Relaxed structures: La3RhZn3Sn2

In La3RhZn3Sn2, a fraction x of the Sn atoms was replaced by Ge. Every composition used one cell of 9 atoms with 2 of these sites, and the atoms and the lattice relaxed.

La3RhZn3SnGe (P-6), relaxed in PBEsol (VASP):
{"group": "P-6", "cell": {"a": 7.036, "c": 4.633}, "sites": [["Ge", "1d", "1/3", "2/3", 0.5], ["La", "3j", 0.011, 0.3977, 0], ["Rh", "1a", 0, 0, 0], ["Sn", "1f", "2/3", "1/3", 0.5], ["Zn", "3k", 0.0037, 0.7827, 0.5]]}

La3RhZn3Ge2 (P-62m), relaxed in PBEsol (VASP):
{"group": "P-62m", "cell": {"a": 6.941, "c": 4.536}, "sites": [["Ge", "2d", "1/3", "2/3", 0.5], ["La", "3f", 0, 0.4001, 0], ["Rh", "1a", 0, 0, 0], ["Zn", "3g", 0, 0.7745, 0.5]]}
